Crystal record: Mo2CoPt (Pmm2)

This crystal was built from Mo2RuPt (Pmm2; itself made from Ru by substitution) by replacing Ru by Co.

GPAW relaxed the cell in PBEsol, with GPAW's PBE PAW data sets, plane waves to 650 eV, Gaussian smearing of 0.1 eV.

Computing times, on virtual CPUs of a shared server
Method | k-points | One run
PBEsol (GPAW) | 13×8×7 | 3 min on 8 CPUs
One run is the wall time to compute the 4-atom cell from scratch, at fixed geometry with those k-points, plus any analysis of its bands, orbitals and charges, which differs between methods.

The density of states is a broadened average over interpolated bands, and can be 20% or more from the value at the Fermi level itself. In a related crystal, the mean Fermi velocity still moved on a denser k-mesh. The Fermi velocity is from interpolated bands, which at times puts it 10 to 20% too low. The spins were started parallel, and another order may lie lower.

Orthorhombic, Pmm2 (No. 25), with a = 2.757 Å, b = 4.370 Å, c = 4.618 Å
Mo 1d (1/2, 1/2, 0.823), 1b (0, 1/2, 0.340)
Co 1a (0, 0, 0.668)
Pt 1c (1/2, 0, 0.169)

Property | PBEsol
Formation energy (eV/atom) | −0.020
Spin moment per atom (μB) | 0.13
Volume per atom (Å³) | 13.91
Density of states at E_F (states/eV per atom) | 0.99
Mean Fermi velocity (10⁵ m/s) | 3.7

It has no band gap in PBEsol, and the states at the Fermi level are mainly Co d and Mo d. The machine-learned potential SevenNet-0 has no result, as its cell changes shape by over a third as it relaxes.